Relaxed structures: MnFeNi2

Films of MnFeNi2 with (110) faces were cut to different thicknesses. Each has the bulk's composition, and bare surfaces. Indices refer to the conventional cell of the ordered crystal (Pmmm). On the tetragonal axes of the simpler crystal in which Mn and Fe aren't told apart, (110) is of the type {101}. The in-plane lattice was held at the bulk's, and all atoms relaxed.

MnFeNi2 (Pmmm), spin-polarized, not the ground state, relaxed in PBEsol (VASP):
{"group": "Pmmm", "cell": {"a": 2.444, "b": 3.55, "c": 4.9}, "sites": [["Fe", "1c", 0, 0, 0.5], ["Mn", "1a", 0, 0, 0], ["Ni", "2t", 0.5, 0.5, 0.2495]]}

The (110) surface of MnFeNi2 (Pmmm), 4.0 Å film, spin-polarized, not the ground state, relaxed in PBEsol (VASP) (doubtful: the cells may differ in a second way, such as a distortion that only some of them made, so their differences needn't come from the stated change):
8
Lattice="4.899 0 0 0 4.3094 0 0 0 15.0145" pbc="T T F"
Mn 0 3.297 6.254
Fe 2.449 3.297 6.412
Ni 1.228 1.142 6.62
Ni 3.671 1.142 6.62
Ni 1.228 3.301 8.395
Ni 3.671 3.301 8.395
Fe 2.449 1.146 8.603
Mn 0 1.147 8.761

The (110) surface of MnFeNi2 (Pmmm), 6.0 Å film, spin-polarized, not the ground state, relaxed in PBEsol (VASP):
12
Lattice="4.899 0 0 0 4.3094 0 0 0 17.029" pbc="T T F"
Mn 0 3.08 6.285
Ni 1.239 0.901 6.505
Ni 3.66 0.901 6.505
Fe 2.449 3.056 6.55
Mn 0 1.526 8.515
Fe 2.449 1.526 8.515
Ni 1.21 3.68 8.515
Ni 3.689 3.68 8.515
Ni 1.239 2.15 10.524
Ni 3.66 2.15 10.524
Fe 2.449 4.305 10.479
Mn 0 4.281 10.744

The (110) surface of MnFeNi2 (Pmmm), 8.1 Å film, spin-polarized, not the ground state, relaxed in PBEsol (VASP):
16
Lattice="4.899 0 0 0 4.3094 0 0 0 19.0436" pbc="T T F"
Mn 0 3.111 6.238
Ni 1.244 0.928 6.494
Ni 3.655 0.928 6.494
Fe 2.449 3.073 6.524
Fe 2.449 1.545 8.538
Mn 0 1.566 8.469
Ni 1.217 3.695 8.474
Ni 3.681 3.695 8.474
Fe 2.449 0.115 10.505
Mn 0 0.094 10.575
Ni 1.217 2.273 10.57
Ni 3.681 2.273 10.57
Ni 1.244 0.732 12.55
Ni 3.655 0.732 12.55
Fe 2.449 2.896 12.519
Mn 0 2.858 12.806
